Relaxed structures: SrTaNO2

Films of SrTaNO2 with (010) faces were cut to different thicknesses. Each has the bulk's composition, and bare surfaces. Indices refer to the conventional cell of the ordered crystal (Pmc21). On the cubic axes of the simpler crystal in which N and O aren't told apart, (010) is of the type {110}. The in-plane lattice was held at the bulk's, and all atoms relaxed.

The (010) surface of SrTaNO2 (Pmc21), 5.7 Å film, relaxed in PBEsol:
10
Lattice="5.7415 0 0 0 3.9665 0 0 0 18.5589" pbc="T T F"
N 4.367 0 7.236
Sr 2.924 1.983 7.181
O 1.645 0 8.101
Ta 5.514 0 8.646
O 5.645 1.983 8.965
O 2.774 1.983 9.593
Ta 2.643 0 9.913
O 4.516 0 10.458
N 1.496 0 11.323
Sr 0.054 1.983 11.378

The (010) surface of SrTaNO2 (Pmc21), 11.5 Å film, relaxed in PBEsol:
20
Lattice="5.7415 0 0 0 3.9665 0 0 0 24.3008" pbc="T T F"
N 3.961 0 6.864
O 0.226 1.983 7.721
Ta 5.459 0 7.841
Sr 2.737 1.983 7.758
O 1.768 0 9.071
O 4.666 0 9.551
O 3.013 1.983 10.62
Ta 2.755 0 10.755
Sr 5.647 1.983 10.789
N 1.345 0 12.009
N 4.216 0 12.292
Ta 5.626 0 13.546
Sr 2.777 1.983 13.511
O 0.142 1.983 13.681
O 1.795 0 14.75
O 4.639 0 15.23
Ta 2.589 0 16.46
Sr 5.607 1.983 16.543
O 3.097 1.983 16.58
N 1.09 0 17.437

The (010) surface of SrTaNO2 (Pmc21), 17.2 Å film, relaxed in PBEsol:
30
Lattice="5.7415 0 0 0 3.9665 0 0 0 30.0427" pbc="T T F"
N 3.938 0 6.864
O 0.212 1.983 7.709
Ta 5.444 0 7.826
Sr 2.72 1.983 7.783
O 1.75 0 9.089
O 4.658 0 9.54
O 3.006 1.983 10.6
Ta 2.763 0 10.766
Sr 5.652 1.983 10.763
N 1.353 0 12.03
N 4.229 0 12.271
Ta 5.648 0 13.521
Sr 2.765 1.983 13.612
O 0.105 1.983 13.701
O 1.688 0 14.858
O 4.559 0 15.185
O 2.976 1.983 16.342
Sr 5.636 1.983 16.431
Ta 2.777 0 16.522
N 1.358 0 17.772
N 4.224 0 18.013
Ta 5.634 0 19.277
Sr 2.781 1.983 19.28
O 0.135 1.983 19.443
O 1.787 0 20.502
O 4.62 0 20.953
Ta 2.573 0 22.217
O 3.083 1.983 22.334
Sr 5.591 1.983 22.26
N 1.067 0 23.179

The (010) surface of SrTaNO2 (Pmc21), 23.0 Å film, relaxed in PBEsol:
40
Lattice="5.7415 0 0 0 3.9665 0 0 0 35.7847" pbc="T T F"
N 3.929 0 6.864
O 0.206 1.983 7.706
Ta 5.436 0 7.823
Sr 2.713 1.983 7.787
O 1.742 0 9.094
O 4.652 0 9.538
O 3.001 1.983 10.597
Ta 2.761 0 10.768
Sr 5.65 1.983 10.76
N 1.354 0 12.036
N 4.229 0 12.267
Ta 5.647 0 13.518
Sr 2.762 1.983 13.622
O 0.097 1.983 13.702
O 1.671 0 14.873
O 4.544 0 15.178
O 2.965 1.983 16.326
Sr 5.64 1.983 16.415
Ta 2.789 0 16.53
N 1.369 0 17.793
N 4.24 0 17.992
Ta 5.66 0 19.254
Sr 2.769 1.983 19.37
O 0.094 1.983 19.458
O 1.674 0 20.607
O 4.541 0 20.912
O 2.968 1.983 22.082
Sr 5.633 1.983 22.162
Ta 2.776 0 22.266
N 1.358 0 23.518
N 4.225 0 23.749
Ta 5.632 0 25.016
Sr 2.78 1.983 25.025
O 0.131 1.983 25.187
O 1.781 0 26.246
O 4.612 0 26.69
Ta 2.565 0 27.962
Sr 5.583 1.983 27.997
O 3.076 1.983 28.078
N 1.058 0 28.921
